Relaxed structures: TaNb7N4

In TaNb7N4, one N atom in 16 (site 2 of 4) was replaced by B, C or O. All runs used one cell of 48 atoms, in which the atoms and the lattice relaxed.

B substituting for N (site 2 of 4) in TaNb7N4 (P3m1), 1 in 16, relaxed in r2SCAN:
{"group": "P3m1", "cell": {"a": 6.25, "c": 19.46}, "sites": [["B", "1a", 0, 0, 0.375], ["N", "1a", 0, 0, 0.1244], ["N", "1a", 0, 0, 0.6252], ["N", "1a", 0, 0, 0.8747], ["N", "3d", 0.0001, 0.5, 0.8748], ["N", "3d", 0.0002, 0.5001, 0.3769], ["N", "3d", 0.0006, 0.5003, 0.1243], ["N", "3d", 0.5001, 0.0001, 0.6252], ["Nb", "1b", "1/3", "2/3", 0.0622], ["Nb", "1b", "1/3", "2/3", 0.3124], ["Nb", "1b", "1/3", "2/3", 0.5635], ["Nb", "1b", "1/3", "2/3", 0.8129], ["Nb", "1c", "2/3", "1/3", 0.1855], ["Nb", "1c", "2/3", "1/3", 0.6874], ["Nb", "1c", "2/3", "1/3", 0.9366], ["Nb", "3d", 0.1666, 0.3332, 0.9366], ["Nb", "3d", 0.1667, 0.3334, 0.6874], ["Nb", "3d", 0.1667, 0.3335, 0.1863], ["Nb", "3d", 0.3333, 0.1666, 0.8129], ["Nb", "3d", 0.3334, 0.1667, 0.0623], ["Nb", "3d", 0.3337, 0.1669, 0.5631], ["Nb", "3d", 0.3367, 0.1684, 0.3116], ["Ta", "1c", "2/3", "1/3", 0.4384], ["Ta", "3d", 0.1677, 0.3354, 0.4392]]}

B substituting for N (site 2 of 4) in TaNb7N4 (P3m1), 1 in 16, relaxed in PBEsol:
{"group": "P3m1", "cell": {"a": 6.224, "c": 19.272}, "sites": [["B", "1a", 0, 0, 0.3748], ["N", "1a", 0, 0, 0.1243], ["N", "1a", 0, 0, 0.6254], ["N", "1a", 0, 0, 0.8748], ["N", "3d", 0.0001, 0.5, 0.8748], ["N", "3d", 0.0001, 0.5, 0.3764], ["N", "3d", 0.0007, 0.5004, 0.1242], ["N", "3d", 0.5001, 0.0002, 0.6254], ["Nb", "1b", "1/3", "2/3", 0.0626], ["Nb", "1b", "1/3", "2/3", 0.3131], ["Nb", "1b", "1/3", "2/3", 0.5643], ["Nb", "1b", "1/3", "2/3", 0.8133], ["Nb", "1c", "2/3", "1/3", 0.1849], ["Nb", "1c", "2/3", "1/3", 0.6871], ["Nb", "1c", "2/3", "1/3", 0.9362], ["Nb", "3d", 0.1666, 0.3332, 0.9361], ["Nb", "3d", 0.1667, 0.3334, 0.6871], ["Nb", "3d", 0.1668, 0.3335, 0.1856], ["Nb", "3d", 0.3333, 0.1666, 0.8135], ["Nb", "3d", 0.3333, 0.1667, 0.0628], ["Nb", "3d", 0.3337, 0.1668, 0.5639], ["Nb", "3d", 0.3377, 0.1689, 0.3116], ["Ta", "1c", "2/3", "1/3", 0.4378], ["Ta", "3d", 0.1681, 0.3362, 0.4391]]}

B substituting for N (site 2 of 4) in TaNb7N4 (P3m1), 1 in 16, relaxed in HSE06:
{"group": "P3m1", "cell": {"a": 6.226, "c": 19.318}, "sites": [["B", "1a", 0, 0, 0.3746], ["N", "1a", 0, 0, 0.1242], ["N", "1a", 0, 0, 0.6256], ["N", "1a", 0, 0, 0.8748], ["N", "3d", 0, 0.5, 0.3763], ["N", "3d", 0.0001, 0.5, 0.8748], ["N", "3d", 0.0008, 0.5004, 0.1241], ["N", "3d", 0.5001, 0.0003, 0.6256], ["Nb", "1b", "1/3", "2/3", 0.0626], ["Nb", "1b", "1/3", "2/3", 0.3127], ["Nb", "1b", "1/3", "2/3", 0.5645], ["Nb", "1b", "1/3", "2/3", 0.8134], ["Nb", "1c", "2/3", "1/3", 0.1846], ["Nb", "1c", "2/3", "1/3", 0.6872], ["Nb", "1c", "2/3", "1/3", 0.9361], ["Nb", "3d", 0.1666, 0.3331, 0.936], ["Nb", "3d", 0.1667, 0.3334, 0.6872], ["Nb", "3d", 0.1668, 0.3335, 0.1855], ["Nb", "3d", 0.3332, 0.1666, 0.8136], ["Nb", "3d", 0.3334, 0.1667, 0.0627], ["Nb", "3d", 0.3337, 0.1668, 0.5641], ["Nb", "3d", 0.3372, 0.1686, 0.3116], ["Ta", "1c", "2/3", "1/3", 0.438], ["Ta", "3d", 0.1678, 0.3357, 0.439]]}

C substituting for N (site 2 of 4) in TaNb7N4 (P3m1), 1 in 16, relaxed in r2SCAN:
{"group": "P3m1", "cell": {"a": 6.247, "c": 19.424}, "sites": [["C", "1a", 0, 0, 0.3759], ["N", "1a", 0, 0, 0.1248], ["N", "1a", 0, 0, 0.6247], ["N", "1a", 0, 0, 0.8747], ["N", "3d", 0, 0.5, 0.8748], ["N", "3d", 0, 0.5, 0.1248], ["N", "3d", 0.0002, 0.5001, 0.6247], ["N", "3d", 0.0002, 0.5001, 0.3767], ["Nb", "1b", "1/3", "2/3", 0.0628], ["Nb", "1b", "1/3", "2/3", 0.3126], ["Nb", "1b", "1/3", "2/3", 0.5628], ["Nb", "1b", "1/3", "2/3", 0.8128], ["Nb", "1c", "2/3", "1/3", 0.1863], ["Nb", "1c", "2/3", "1/3", 0.6868], ["Nb", "1c", "2/3", "1/3", 0.9367], ["Nb", "3d", 0.1667, 0.3333, 0.687], ["Nb", "3d", 0.1667, 0.3333, 0.9367], ["Nb", "3d", 0.1667, 0.3334, 0.1868], ["Nb", "3d", 0.3331, 0.1666, 0.3128], ["Nb", "3d", 0.3333, 0.1666, 0.0627], ["Nb", "3d", 0.3333, 0.1667, 0.8128], ["Nb", "3d", 0.3336, 0.1668, 0.5625], ["Ta", "1c", "2/3", "1/3", 0.4382], ["Ta", "3d", 0.1663, 0.3326, 0.4381]]}

C substituting for N (site 2 of 4) in TaNb7N4 (P3m1), 1 in 16, relaxed in PBEsol:
{"group": "P3m1", "cell": {"a": 6.222, "c": 19.233}, "sites": [["C", "1a", 0, 0, 0.3756], ["N", "1a", 0, 0, 0.1247], ["N", "1a", 0, 0, 0.6249], ["N", "1a", 0, 0, 0.8748], ["N", "3d", 0, 0.5, 0.8748], ["N", "3d", 0, 0.5, 0.625], ["N", "3d", 0.0001, 0.5001, 0.3762], ["N", "3d", 0.0002, 0.5001, 0.1246], ["Nb", "1b", "1/3", "2/3", 0.0631], ["Nb", "1b", "1/3", "2/3", 0.3132], ["Nb", "1b", "1/3", "2/3", 0.5635], ["Nb", "1b", "1/3", "2/3", 0.8133], ["Nb", "1c", "2/3", "1/3", 0.1857], ["Nb", "1c", "2/3", "1/3", 0.6866], ["Nb", "1c", "2/3", "1/3", 0.9363], ["Nb", "3d", 0.1666, 0.3333, 0.9363], ["Nb", "3d", 0.1666, 0.3333, 0.6866], ["Nb", "3d", 0.1667, 0.3334, 0.1862], ["Nb", "3d", 0.3333, 0.1666, 0.0631], ["Nb", "3d", 0.3333, 0.1667, 0.8133], ["Nb", "3d", 0.3335, 0.1668, 0.5633], ["Nb", "3d", 0.3336, 0.1668, 0.313], ["Ta", "1c", "2/3", "1/3", 0.4377], ["Ta", "3d", 0.1665, 0.333, 0.4379]]}

C substituting for N (site 2 of 4) in TaNb7N4 (P3m1), 1 in 16, relaxed in HSE06:
{"group": "P3m1", "cell": {"a": 6.223, "c": 19.276}, "sites": [["C", "1a", 0, 0, 0.3754], ["N", "1a", 0, 0, 0.1247], ["N", "1a", 0, 0, 0.6251], ["N", "1a", 0, 0, 0.8748], ["N", "3d", 0, 0.5, 0.8748], ["N", "3d", 0.0001, 0.5, 0.1246], ["N", "3d", 0.0001, 0.5001, 0.3762], ["N", "3d", 0.0001, 0.5001, 0.6251], ["Nb", "1b", "1/3", "2/3", 0.0632], ["Nb", "1b", "1/3", "2/3", 0.3129], ["Nb", "1b", "1/3", "2/3", 0.5637], ["Nb", "1b", "1/3", "2/3", 0.8134], ["Nb", "1c", "2/3", "1/3", 0.1856], ["Nb", "1c", "2/3", "1/3", 0.6866], ["Nb", "1c", "2/3", "1/3", 0.9362], ["Nb", "3d", 0.1666, 0.3333, 0.9362], ["Nb", "3d", 0.1666, 0.3333, 0.6868], ["Nb", "3d", 0.1667, 0.3334, 0.186], ["Nb", "3d", 0.3333, 0.1666, 0.0631], ["Nb", "3d", 0.3333, 0.1666, 0.8134], ["Nb", "3d", 0.3333, 0.1667, 0.3129], ["Nb", "3d", 0.3335, 0.1668, 0.5634], ["Ta", "1c", "2/3", "1/3", 0.4378], ["Ta", "3d", 0.1664, 0.3328, 0.4378]]}

O substituting for N (site 2 of 4) in TaNb7N4 (P3m1), 1 in 16, relaxed in r2SCAN:
{"group": "P3m1", "cell": {"a": 6.223, "c": 19.516}, "sites": [["N", "1a", 0, 0, 0.1246], ["N", "1a", 0, 0, 0.6248], ["N", "1a", 0, 0, 0.8747], ["N", "3d", 0.001, 0.5005, 0.1248], ["N", "3d", 0.5, 0, 0.8747], ["N", "3d", 0.5002, 0.0004, 0.3768], ["N", "3d", 0.5006, 0.0011, 0.6245], ["Nb", "1b", "1/3", "2/3", 0.0617], ["Nb", "1b", "1/3", "2/3", 0.3134], ["Nb", "1b", "1/3", "2/3", 0.5619], ["Nb", "1b", "1/3", "2/3", 0.8124], ["Nb", "1c", "2/3", "1/3", 0.1871], ["Nb", "1c", "2/3", "1/3", 0.688], ["Nb", "1c", "2/3", "1/3", 0.9371], ["Nb", "3d", 0.1667, 0.3333, 0.9369], ["Nb", "3d", 0.1668, 0.3336, 0.1868], ["Nb", "3d", 0.1668, 0.3336, 0.6871], ["Nb", "3d", 0.3333, 0.1666, 0.8125], ["Nb", "3d", 0.3334, 0.1667, 0.5621], ["Nb", "3d", 0.3336, 0.1668, 0.0624], ["Nb", "3d", 0.3416, 0.1708, 0.3109], ["O", "1a", 0, 0, 0.377], ["Ta", "1c", "2/3", "1/3", 0.4378], ["Ta", "3d", 0.1705, 0.3411, 0.4401]]}

O substituting for N (site 2 of 4) in TaNb7N4 (P3m1), 1 in 16, relaxed in PBEsol:
{"group": "P3m1", "cell": {"a": 6.224, "c": 19.191}, "sites": [["N", "1a", 0, 0, 0.1249], ["N", "1a", 0, 0, 0.6246], ["N", "1a", 0, 0, 0.8748], ["N", "3d", 0.0001, 0.5, 0.125], ["N", "3d", 0.5, 0, 0.8748], ["N", "3d", 0.5001, 0.0002, 0.3762], ["N", "3d", 0.5002, 0.0004, 0.6245], ["Nb", "1b", "1/3", "2/3", 0.063], ["Nb", "1b", "1/3", "2/3", 0.3139], ["Nb", "1b", "1/3", "2/3", 0.5623], ["Nb", "1b", "1/3", "2/3", 0.8131], ["Nb", "1c", "2/3", "1/3", 0.1872], ["Nb", "1c", "2/3", "1/3", 0.6866], ["Nb", "1c", "2/3", "1/3", 0.9364], ["Nb", "3d", 0.1667, 0.3334, 0.1864], ["Nb", "3d", 0.1667, 0.3335, 0.9363], ["Nb", "3d", 0.1667, 0.3335, 0.6862], ["Nb", "3d", 0.3333, 0.1667, 0.5628], ["Nb", "3d", 0.3334, 0.1667, 0.8132], ["Nb", "3d", 0.3335, 0.1667, 0.0634], ["Nb", "3d", 0.34, 0.17, 0.3127], ["O", "1a", 0, 0, 0.3765], ["Ta", "1c", "2/3", "1/3", 0.4373], ["Ta", "3d", 0.17, 0.3401, 0.4383]]}

O substituting for N (site 2 of 4) in TaNb7N4 (P3m1), 1 in 16, relaxed in HSE06:
{"group": "P3m1", "cell": {"a": 6.217, "c": 19.28}, "sites": [["N", "1a", 0, 0, 0.1247], ["N", "1a", 0, 0, 0.6249], ["N", "1a", 0, 0, 0.8748], ["N", "3d", 0.0007, 0.5004, 0.1248], ["N", "3d", 0.5001, 0.0001, 0.8748], ["N", "3d", 0.5002, 0.0003, 0.3762], ["N", "3d", 0.5005, 0.0011, 0.6247], ["Nb", "1b", "1/3", "2/3", 0.0626], ["Nb", "1b", "1/3", "2/3", 0.3139], ["Nb", "1b", "1/3", "2/3", 0.5627], ["Nb", "1b", "1/3", "2/3", 0.8132], ["Nb", "1c", "2/3", "1/3", 0.1868], ["Nb", "1c", "2/3", "1/3", 0.6871], ["Nb", "1c", "2/3", "1/3", 0.9364], ["Nb", "3d", 0.1667, 0.3334, 0.1861], ["Nb", "3d", 0.1667, 0.3335, 0.6863], ["Nb", "3d", 0.1667, 0.3335, 0.9363], ["Nb", "3d", 0.3332, 0.1666, 0.5631], ["Nb", "3d", 0.3334, 0.1667, 0.8133], ["Nb", "3d", 0.3334, 0.1667, 0.0633], ["Nb", "3d", 0.341, 0.1705, 0.3121], ["O", "1a", 0, 0, 0.3765], ["Ta", "1c", "2/3", "1/3", 0.4372], ["Ta", "3d", 0.1703, 0.3407, 0.4387]]}
